Relaxed structures: LuBrI2

In LuBrI2, a fraction x of the Br atoms was replaced by Cl. Every composition used one cell of 8 atoms with 2 of these sites, and the atoms and the lattice relaxed.

LuBrI2 (P21/m), relaxed in vdW-DF-cx (VASP):
{"group": "P2_1/m", "cell": {"a": 8.155, "b": 3.9, "c": 9.573, "beta": 111.33}, "sites": [["Br", "2e", 0.1866, 0.25, 0.5614], ["I", "2e", 0.138, 0.75, 0.8743], ["I", "2e", 0.368, 0.25, 0.276], ["Lu", "2e", 0.1148, 0.75, 0.329]]}

LuBrI2 (P21/m), relaxed in vdW-DF2 (SIESTA):
{"group": "P2_1/m", "cell": {"a": 8.068, "b": 4.028, "c": 10.308, "beta": 108.27}, "sites": [["Br", "2e", 0.1948, 0.25, 0.5395], ["I", "2e", 0.1582, 0.75, 0.8559], ["I", "2e", 0.3557, 0.25, 0.2452], ["Lu", "2e", 0.1059, 0.75, 0.3196]]}

Lu2BrClI4 (Pm), relaxed in rVV10 (our DFT code):
{"group": "Pm", "cell": {"a": 7.965, "b": 3.943, "c": 9.624, "beta": 110.43}, "sites": [["Br", "1a", 0.1921, 0, 0.558], ["Cl", "1b", 0.8253, 0.5, 0.4539], ["I", "1a", 0.3742, 0, 0.2673], ["I", "1a", 0.8455, 0, 0.1304], ["I", "1b", 0.1425, 0.5, 0.8735], ["I", "1b", 0.6253, 0.5, 0.7262], ["Lu", "1a", 0.884, 0, 0.6656], ["Lu", "1b", 0.1111, 0.5, 0.3251]]}

Lu2BrClI4 (Pm), relaxed in vdW-DF-cx (VASP):
{"group": "Pm", "cell": {"a": 8.011, "b": 3.886, "c": 9.483, "beta": 111.15}, "sites": [["Br", "1a", 0.19, 0, 0.563], ["Cl", "1b", 0.8285, 0.5, 0.4499], ["I", "1a", 0.3722, 0, 0.2742], ["I", "1a", 0.853, 0, 0.1298], ["I", "1b", 0.1348, 0.5, 0.8744], ["I", "1b", 0.6257, 0.5, 0.7173], ["Lu", "1a", 0.8823, 0, 0.6621], ["Lu", "1b", 0.1135, 0.5, 0.3293]]}

Lu2BrClI4 (Pm), relaxed in HSE06+D3(BJ) (our DFT code):
{"group": "Pm", "cell": {"a": 7.827, "b": 3.888, "c": 9.338, "beta": 110.21}, "sites": [["Br", "1a", 0.1906, 0, 0.5592], ["Cl", "1b", 0.8256, 0.5, 0.4521], ["I", "1a", 0.3794, 0, 0.2686], ["I", "1a", 0.8484, 0, 0.1279], ["I", "1b", 0.1398, 0.5, 0.876], ["I", "1b", 0.621, 0.5, 0.7259], ["Lu", "1a", 0.881, 0, 0.6663], ["Lu", "1b", 0.1142, 0.5, 0.3241]]}

LuClI2 (P21/m), relaxed in rVV10 (our DFT code):
{"group": "P2_1/m", "cell": {"a": 7.792, "b": 3.935, "c": 9.573, "beta": 111.59}, "sites": [["Cl", "2e", 0.1778, 0.25, 0.5498], ["I", "2e", 0.156, 0.75, 0.8719], ["I", "2e", 0.3802, 0.25, 0.2781], ["Lu", "2e", 0.1136, 0.75, 0.3367]]}

LuClI2 (P21/m), relaxed in HSE06+D3(BJ) (our DFT code):
{"group": "P2_1/m", "cell": {"a": 7.667, "b": 3.886, "c": 9.342, "beta": 112.39}, "sites": [["Cl", "2e", 0.1782, 0.25, 0.5534], ["I", "2e", 0.1549, 0.75, 0.8747], ["I", "2e", 0.3838, 0.25, 0.2818], ["Lu", "2e", 0.117, 0.75, 0.3385]]}
